ZrMoO4 (Cmmm)

ZrMoO4 was built from HfMoO4 (Cmmm) by replacing Hf by Zr.

Method
We optimised the atoms and lattice with plane-wave r2SCAN in our DFT code, keeping the symmetry. For comparison we relaxed it with PBEsol (our DFT code), the machine-learned potential PET-OMat-S and rev-vdW-DF2 (VASP).

Computing times, on virtual CPUs of a shared AMD EPYC server
Method | k-points | One run
r2SCAN (our DFT code) | 7×7×11 | 60 s on 1 CPU
r2SCAN (VASP) | 7×7×11 | not given
PBEsol (our DFT code) | 7×7×11 | 36 s on 1 CPU
rev-vdW-DF2 (VASP) | 7×7×11 | not given
r2SCAN+SOC (VASP) | 7×7×11 | not given
SCAN (VASP) | 7×7×11 | not given
r2SCAN-L (VASP) | 7×7×11 | not given
HSE12 (VASP) | 4×4×6 | not given
HSE06 (our DFT code) | 6×6×9 | 64 s on 4 CPUs
PET-OMat-S | n/a | under 1 s on 1 CPU
PBEsol+DMFT (w2dynamics) | 14×10×10 | not given
One run is the wall time to compute the 6-atom cell from scratch, at fixed geometry with those k-points, plus any analysis of its bands, orbitals and charges, which differs between methods. DMFT's k-points and times are for primitive cells, which can have fewer atoms, and one run covers its bands and all the iterations of its loop.

r2SCAN often misses the gap of magnetic compounds like this one. The density of states is a broadened average over interpolated bands, and can be 20% or more from the value at the Fermi level itself. The spins were started parallel, and another order may lie lower.

Structure
The crystal is orthorhombic, Cmmm (No. 65), with a = 6.710 Å, b = 6.742 Å, c = 3.229 Å. Its sites are O 4h (0.199, 0, 1/2), 4i (0, 0.314, 0); Mo 2c (0, 1/2, 1/2); Zr 2a (0, 0, 0).

Stability
At 0 K, r2SCAN finds it unstable, with imaginary vibration at the zone centre (down to 367i cm⁻¹), though PBEsol finds no imaginary vibration at the zone centre.

Properties
Formation energy (eV/atom): r2SCAN gives −2.793, PBEsol gives −2.565, rev-vdW-DF2 gives −2.730
Spin moment per atom (μB): r2SCAN gives 0.33, PBEsol gives 0.33, rev-vdW-DF2 gives 0.33
Volume per atom (Å³): r2SCAN gives 12.17, PBEsol gives 12.01, PET-OMat-S gives 12.56, rev-vdW-DF2 gives 12.21
Bulk modulus (GPa): PBEsol gives 226
Density of states at E_F (states/eV per atom): r2SCAN gives 0.23, PBEsol gives 0.34, rev-vdW-DF2 gives 0.34
Shear modulus (GPa): PBEsol gives 87
Debye temperature from elasticity (K): PBEsol gives 564
Highest phonon at Γ (cm⁻¹): r2SCAN gives 768, PBEsol gives 749, PET-OMat-S gives 736

It has no band gap in r2SCAN, and the states at the Fermi level are mainly Mo d. Dynamical mean-field theory (PBEsol+DMFT in w2dynamics; U = 3.7 eV and J = 0.53 eV on Mo d; a static U of 8 eV on O p) describes the paramagnet at 600 K. Such results depend on U and J, and some true Mott insulators stay metals. The paramagnet is a bad metal, in which d electrons of Mo scatter too strongly to form quasiparticles, so it has no mass enhancement. It has unscreened d moments of up to 1.8 μB.